Relaxed structures: KRbMn2F6

In KRbMn2F6, every Mn atom was replaced by Co, Cu or Cd. Each began in the structure of KRbMn2F6, and the atoms and the lattice relaxed within its symmetry.

KRbMn2F6 (Fm-3m), spin-polarized, relaxed in PBE (Quantum ESPRESSO):
{"group": "Fm-3m", "cell": {"a": 8.523}, "sites": [["F", "24d", 0, 0.25, 0.25], ["K", "4a", 0, 0, 0], ["Mn", "8c", 0.25, 0.25, 0.25], ["Rb", "4b", 0, 0, 0.5]]}

KRbCd2F6 (Fm-3m), held on the lattice of KRbMn2F6, relaxed in PBE (Quantum ESPRESSO):
{"group": "Fm-3m", "cell": {"a": 8.525}, "sites": [["Cd", "8c", 0.25, 0.25, 0.25], ["F", "24d", 0, 0.25, 0.25], ["K", "4a", 0, 0, 0], ["Rb", "4b", 0, 0, 0.5]]}
